Relaxed structures: Cu2O

Films of Cu2O with (100) faces were cut to different thicknesses. Each has the bulk's composition, and bare surfaces. The in-plane lattice was held at the bulk's, and all atoms relaxed.

Cu2O (P43212), relaxed in r2SCAN:
{"group": "P4_32_12", "cell": {"a": 3.709, "c": 11.149}, "sites": [["Cu", "8b", 0.0025, 0.5028, 0.5], ["O", "4a", 0.0028, 0.0028, 0.5]]}

Cu2O (P43212), relaxed in r2SCAN+D3(BJ)-ATM:
{"group": "P4_32_12", "cell": {"a": 3.705, "c": 10.933}, "sites": [["Cu", "8b", 0.0028, 0.5031, 0.5], ["O", "4a", 0.0031, 0.0031, 0.5]]}
